Relaxed structures: ZnAu2F8

In ZnAu2F8, one Zn atom in 4 was replaced by Mg, Ga or Ag. All runs used one cell of 44 atoms, in which the atoms and the lattice relaxed.

ZnAu2F8 (P21/c), relaxed in r2SCAN:
{"group": "P2_1/c", "cell": {"a": 5.517, "b": 5.508, "c": 10.773, "beta": 109.75}, "sites": [["Au", "4e", 0.3674, 0.2052, 0.337], ["F", "4e", 0.0676, 0.0994, 0.1916], ["F", "4e", 0.1655, 0.2049, 0.4563], ["F", "4e", 0.3291, 0.69, 0.5197], ["F", "4e", 0.4355, 0.6995, 0.2781], ["Zn", "2a", 0, 0, 0]]}

ZnAu2F8 (P21/c), relaxed in PBEsol:
{"group": "P2_1/c", "cell": {"a": 5.521, "b": 5.646, "c": 10.928, "beta": 109.7}, "sites": [["Au", "4e", 0.3639, 0.7264, 0.8283], ["F", "4e", 0.0646, 0.6313, 0.6833], ["F", "4e", 0.1587, 0.7198, 0.9439], ["F", "4e", 0.3335, 0.1834, 0.0274], ["F", "4e", 0.4363, 0.2257, 0.7836], ["Zn", "2a", 0, 0, 0]]}

Mg substituting for Zn in ZnAu2F8 (P21/c), 1 in 4, relaxed in r2SCAN:
{"group": "P-1", "cell": {"a": 7.791, "b": 7.804, "c": 10.299, "alpha": 97.39, "beta": 97.47, "gamma": 90.05}, "sites": [["Au", "2i", 0.0867, 0.3819, 0.8371], ["Au", "2i", 0.1192, 0.9131, 0.6634], ["Au", "2i", 0.3823, 0.5876, 0.3371], ["Au", "2i", 0.4135, 0.1192, 0.1638], ["F", "2i", 0.0127, 0.1117, 0.1924], ["F", "2i", 0.0409, 0.2472, 0.4573], ["F", "2i", 0.0595, 0.2494, 0.9807], ["F", "2i", 0.0725, 0.7716, 0.278], ["F", "2i", 0.1107, 0.5123, 0.6918], ["F", "2i", 0.2296, 0.4277, 0.2219], ["F", "2i", 0.2477, 0.5428, 0.9564], ["F", "2i", 0.25, 0.559, 0.4805], ["F", "2i", 0.2521, 0.9572, 0.0458], ["F", "2i", 0.255, 0.9413, 0.5221], ["F", "2i", 0.2712, 0.0717, 0.7802], ["F", "2i", 0.3921, 0.9918, 0.3111], ["F", "2i", 0.4264, 0.7262, 0.7231], ["F", "2i", 0.4394, 0.2501, 0.0193], ["F", "2i", 0.4591, 0.25, 0.544], ["F", "2i", 0.4877, 0.3874, 0.8084], ["Mg", "1f", 0.5, 0, 0.5], ["Zn", "1a", 0, 0, 0], ["Zn", "1e", 0.5, 0.5, 0], ["Zn", "1g", 0, 0.5, 0.5]]}

Mg substituting for Zn in ZnAu2F8 (P21/c), 1 in 4, relaxed in PBEsol:
{"group": "P-1", "cell": {"a": 7.897, "b": 7.919, "c": 10.461, "alpha": 96.98, "beta": 97.13, "gamma": 91.52}, "sites": [["Au", "2i", 0.0959, 0.3668, 0.8272], ["Au", "2i", 0.1336, 0.9038, 0.6734], ["Au", "2i", 0.3672, 0.5961, 0.3269], ["Au", "2i", 0.4042, 0.1341, 0.1734], ["F", "2i", 0.0079, 0.8737, 0.8173], ["F", "2i", 0.0301, 0.2529, 0.4429], ["F", "2i", 0.06, 0.7893, 0.2845], ["F", "2i", 0.0616, 0.2435, 0.9718], ["F", "2i", 0.1261, 0.491, 0.6821], ["F", "2i", 0.2116, 0.4392, 0.2157], ["F", "2i", 0.2441, 0.5614, 0.4716], ["F", "2i", 0.2468, 0.9687, 0.0594], ["F", "2i", 0.2528, 0.5314, 0.9424], ["F", "2i", 0.2603, 0.9385, 0.5309], ["F", "2i", 0.2887, 0.0594, 0.7862], ["F", "2i", 0.3771, 0.0127, 0.3202], ["F", "2i", 0.437, 0.2559, 0.028], ["F", "2i", 0.439, 0.709, 0.7166], ["F", "2i", 0.4706, 0.2451, 0.5587], ["F", "2i", 0.4911, 0.6266, 0.1818], ["Mg", "1f", 0.5, 0, 0.5], ["Zn", "1a", 0, 0, 0], ["Zn", "1e", 0.5, 0.5, 0], ["Zn", "1g", 0, 0.5, 0.5]]}

Ga substituting for Zn in ZnAu2F8 (P21/c), 1 in 4, spin-polarized, relaxed in r2SCAN:
{"group": "P-1", "cell": {"a": 7.763, "b": 7.799, "c": 10.346, "alpha": 82.3, "beta": 82.0, "gamma": 89.82}, "sites": [["Au", "2i", 0.085, 0.3801, 0.1635], ["Au", "2i", 0.1239, 0.9129, 0.3344], ["Au", "2i", 0.3829, 0.5892, 0.6626], ["Au", "2i", 0.4162, 0.1219, 0.8344], ["F", "2i", 0.0118, 0.1116, 0.8082], ["F", "2i", 0.0389, 0.2472, 0.5416], ["F", "2i", 0.0584, 0.2501, 0.0195], ["F", "2i", 0.0755, 0.7752, 0.7209], ["F", "2i", 0.1096, 0.5086, 0.3091], ["F", "2i", 0.231, 0.4254, 0.7767], ["F", "2i", 0.2465, 0.5427, 0.0446], ["F", "2i", 0.2521, 0.9569, 0.9528], ["F", "2i", 0.2534, 0.5565, 0.5184], ["F", "2i", 0.2685, 0.9427, 0.4774], ["F", "2i", 0.278, 0.0732, 0.2158], ["F", "2i", 0.3972, 0.9951, 0.6785], ["F", "2i", 0.4225, 0.72, 0.2805], ["F", "2i", 0.4395, 0.2523, 0.9807], ["F", "2i", 0.4552, 0.2393, 0.4591], ["F", "2i", 0.4914, 0.3823, 0.1906], ["Ga", "1f", 0.5, 0, 0.5], ["Zn", "1a", 0, 0, 0], ["Zn", "1e", 0.5, 0.5, 0], ["Zn", "1g", 0, 0.5, 0.5]]}

Ga substituting for Zn in ZnAu2F8 (P21/c), 1 in 4, spin-polarized, relaxed in PBEsol (doubtful):
{"group": "P-1", "cell": {"a": 7.857, "b": 7.924, "c": 10.494, "alpha": 97.28, "beta": 97.69, "gamma": 91.38}, "sites": [["Au", "2i", 0.0934, 0.3642, 0.8267], ["Au", "2i", 0.1392, 0.9044, 0.6754], ["Au", "2i", 0.3677, 0.5974, 0.327], ["Au", "2i", 0.4079, 0.1372, 0.1761], ["F", "2i", 0.0107, 0.8743, 0.8181], ["F", "2i", 0.0271, 0.2527, 0.443], ["F", "2i", 0.0588, 0.2435, 0.972], ["F", "2i", 0.0639, 0.794, 0.2858], ["F", "2i", 0.1253, 0.4857, 0.681], ["F", "2i", 0.2136, 0.4345, 0.2167], ["F", "2i", 0.2465, 0.5597, 0.4726], ["F", "2i", 0.2477, 0.9698, 0.0618], ["F", "2i", 0.2511, 0.5305, 0.9421], ["F", "2i", 0.2718, 0.9408, 0.5302], ["F", "2i", 0.2964, 0.0624, 0.7894], ["F", "2i", 0.3825, 0.0155, 0.3295], ["F", "2i", 0.4336, 0.7031, 0.7123], ["F", "2i", 0.4387, 0.2574, 0.0291], ["F", "2i", 0.4666, 0.234, 0.5557], ["F", "2i", 0.4886, 0.6299, 0.1804], ["Ga", "1f", 0.5, 0, 0.5], ["Zn", "1a", 0, 0, 0], ["Zn", "1e", 0.5, 0.5, 0], ["Zn", "1g", 0, 0.5, 0.5]]}

Ag substituting for Zn in ZnAu2F8 (P21/c), 1 in 4, spin-polarized, relaxed in r2SCAN:
{"group": "P-1", "cell": {"a": 7.765, "b": 7.84, "c": 10.438, "alpha": 83.34, "beta": 82.87, "gamma": 89.06}, "sites": [["Ag", "1g", 0, 0.5, 0.5], ["Au", "2i", 0.0902, 0.8922, 0.6615], ["Au", "2i", 0.1099, 0.4041, 0.8431], ["Au", "2i", 0.3833, 0.0921, 0.1653], ["Au", "2i", 0.4152, 0.6228, 0.3334], ["F", "2i", 0.0314, 0.6376, 0.2887], ["F", "2i", 0.0412, 0.748, 0.0298], ["F", "2i", 0.065, 0.7793, 0.5103], ["F", "2i", 0.0694, 0.267, 0.2365], ["F", "2i", 0.113, 0.009, 0.8137], ["F", "2i", 0.2339, 0.9359, 0.2792], ["F", "2i", 0.2517, 0.0588, 0.0234], ["F", "2i", 0.252, 0.4455, 0.9779], ["F", "2i", 0.2528, 0.0551, 0.5529], ["F", "2i", 0.2529, 0.5525, 0.7167], ["F", "2i", 0.2654, 0.4562, 0.4496], ["F", "2i", 0.3931, 0.4928, 0.1891], ["F", "2i", 0.4312, 0.2232, 0.7782], ["F", "2i", 0.4379, 0.7534, 0.4775], ["F", "2i", 0.4588, 0.7511, 0.9532], ["F", "2i", 0.4901, 0.8799, 0.6889], ["Zn", "1a", 0, 0, 0], ["Zn", "1e", 0.5, 0.5, 0], ["Zn", "1f", 0.5, 0, 0.5]]}

Ag substituting for Zn in ZnAu2F8 (P21/c), 1 in 4, spin-polarized, relaxed in PBEsol:
{"group": "P-1", "cell": {"a": 7.844, "b": 7.962, "c": 10.583, "alpha": 96.42, "beta": 96.95, "gamma": 90.29}, "sites": [["Ag", "1g", 0, 0.5, 0.5], ["Au", "2i", 0.0988, 0.8802, 0.3292], ["Au", "2i", 0.1244, 0.396, 0.1642], ["Au", "2i", 0.3698, 0.1002, 0.8257], ["Au", "2i", 0.4061, 0.6374, 0.6751], ["F", "2i", 0.0074, 0.6498, 0.7016], ["F", "2i", 0.033, 0.7528, 0.9573], ["F", "2i", 0.057, 0.2798, 0.7721], ["F", "2i", 0.0658, 0.7738, 0.4791], ["F", "2i", 0.1281, 0.9922, 0.1785], ["F", "2i", 0.2178, 0.9453, 0.7159], ["F", "2i", 0.2467, 0.0619, 0.9687], ["F", "2i", 0.2555, 0.4438, 0.0271], ["F", "2i", 0.2572, 0.0449, 0.4361], ["F", "2i", 0.2615, 0.4688, 0.5615], ["F", "2i", 0.2727, 0.5426, 0.2846], ["F", "2i", 0.3765, 0.5142, 0.8191], ["F", "2i", 0.4372, 0.7591, 0.5303], ["F", "2i", 0.4442, 0.2067, 0.215], ["F", "2i", 0.469, 0.7448, 0.0607], ["F", "2i", 0.4914, 0.1317, 0.6803], ["Zn", "1a", 0, 0, 0], ["Zn", "1e", 0.5, 0.5, 0], ["Zn", "1f", 0.5, 0, 0.5]]}
